Crystal record: HfNbSe4 (P-3m1)

This crystal was derived from HfTaSe4 (P-3m1; itself made from HfSe2 by substitution) by replacing Ta by Nb.

How was it computed?
r2SCAN+rVV10: meta-GGA DFT (our DFT code), gave the structure
rVV10: plane-wave DFT (our DFT code), relaxed for itself
vdW-DF3-opt2: plane-wave DFT (Quantum ESPRESSO), relaxed for itself

Computing times, on virtual CPUs of a shared AMD EPYC server
Method | k-points | One run
r2SCAN+rVV10 (our DFT code) | 9×9×1 | 52 s on 1 CPU
rVV10 (our DFT code) | 9×9×1 | 38 s on 1 CPU
vdW-DF3-opt2 (Quantum ESPRESSO) | 9×9×1 | not given
HSE06 (VASP) | 5×5×1 | not given
HISS (our DFT code) | 5×5×1 | 68 s on 2 CPUs
PBEsol+DMFT (w2dynamics) | 10×10×2 | not given
One run is the wall time to compute the 12-atom cell from scratch, at fixed geometry with those k-points, plus any analysis of its bands, orbitals and charges, which differs between methods. DMFT's k-points and times are for primitive cells, which can have fewer atoms, and one run covers its bands and all the iterations of its loop.

vdW-DF3-opt2 is a nonlocal van der Waals functional of the third generation, whose exchange and kernel were fitted together to molecular dimers. The density of states is a broadened average over interpolated bands, and can be 20% or more from the value at the Fermi level itself.

What does the calculation predict?
Property | r2SCAN+rVV10 | rVV10 | vdW-DF3-opt2
Formation energy (eV/atom) | −1.223 | −0.998 | −1.094
Volume per atom (Å³) | 23.64 | 24.22 | 23.00
Bulk modulus (GPa) | 39 | 39 | n/a
Density of states within 0.4 eV of E_F (states/eV per atom) | 0.35 | 0.40 | 0.39
Shear modulus (GPa) | 27 | 25 | n/a
Highest phonon at Γ (cm⁻¹) | n/a | 269 | n/a

It has no band gap in r2SCAN+rVV10, and the states at the Fermi level are mainly Nb d and Se p. Dynamical mean-field theory (PBEsol+DMFT in w2dynamics; U = 3 eV and J = 0.48 eV on Nb d; a static U of 3 eV on Se p) describes the paramagnet at 600 K. Such results depend on U and J, and some true Mott insulators stay metals. The paramagnet is a Fermi liquid. It has a mass enhancement of 1.2 and no large unscreened d moment.

What is known of its stability?
At 0 K, rVV10 finds no imaginary vibration at the zone centre.

Where are the atoms?
{"space_group": "P-3m1 (No. 164)", "abc_angstrom": [3.632, 3.632, 24.833], "angles": [90, 90, 120], "sites": [["Se", "2d", 0.3333, 0.6667, 0.1869], ["Se", "2d", 0.6667, 0.3333, 0.3085], ["Se", "2d", 0.6667, 0.3333, 0.0594], ["Se", "2d", 0.3333, 0.6667, 0.4381], ["Hf", "2c", 0, 0, 0.3733], ["Nb", "2c", 0, 0, 0.1231]]}